Relaxed structures: Cu2ClBr

One point defect at a time was put into Cu2ClBr: Br-on-Cl antisite; Cu vacancy (next to 1 Br, 3 Cl and 1 Cu). The perfect cell has 32 atoms. Its lattice was held, and the atoms relaxed.

Cu2ClBr (P213), relaxed in LDA (Quantum ESPRESSO):
{"group": "P2_13", "cell": {"a": 6.503}, "sites": [["Br", "4a", 0.1666, 0.8334, 0.3334], ["Cl", "4a", 0.1577, 0.6577, 0.8423], ["Cu", "4a", 0.1059, 0.3941, 0.6059], ["Cu", "4a", 0.129, 0.129, 0.129]]}

A neutral Br-on-Cl antisite in Cu2ClBr (P213), 32-atom cell, relaxed in LDA (Quantum ESPRESSO):
{"group": "R3", "cell": {"a": 9.197, "c": 22.528}, "sites": [["Br", "3a", 0, 0, 0.4169], ["Br", "3a", 0, 0, 0.5774], ["Br", "3a", 0, 0, 0.9167], ["Br", "9b", 0.0522, 0.275, 0.1942], ["Br", "9b", 0.0549, 0.4434, 0.3616], ["Cl", "3a", 0, 0, 0.0783], ["Cl", "9b", 0.1055, 0.7098, 0.473], ["Cl", "9b", 0.1071, 0.7114, 0.9743], ["Cu", "3a", 0, 0, 0.1849], ["Cu", "3a", 0, 0, 0.3031], ["Cu", "3a", 0, 0, 0.6879], ["Cu", "3a", 0, 0, 0.8033], ["Cu", "9b", 0.0038, 0.2518, 0.9383], ["Cu", "9b", 0.004, 0.2515, 0.4384], ["Cu", "9b", 0.0247, 0.7503, 0.5649], ["Cu", "9b", 0.0253, 0.7634, 0.0657]]}

A neutral Cu vacancy (next to 1 Br, 3 Cl and 1 Cu) in Cu2ClBr (P213), 32-atom cell, relaxed in LDA (Quantum ESPRESSO):
{"group": "R3", "cell": {"a": 9.197, "c": 22.528}, "sites": [["Br", "3a", 0, 0, 0.4164], ["Br", "3a", 0, 0, 0.9103], ["Br", "9b", 0.0425, 0.2737, 0.1951], ["Br", "9b", 0.0574, 0.2746, 0.6951], ["Cl", "3a", 0, 0, 0.0789], ["Cl", "3a", 0, 0, 0.5729], ["Cl", "9b", 0.0902, 0.7111, 0.4746], ["Cl", "9b", 0.1058, 0.7109, 0.9741], ["Cu", "3a", 0, 0, 0.1861], ["Cu", "3a", 0, 0, 0.3041], ["Cu", "3a", 0, 0, 0.674], ["Cu", "9b", 0.0012, 0.2429, 0.9405], ["Cu", "9b", 0.0127, 0.7538, 0.5654], ["Cu", "9b", 0.0169, 0.2597, 0.4393], ["Cu", "9b", 0.0303, 0.7653, 0.067]]}
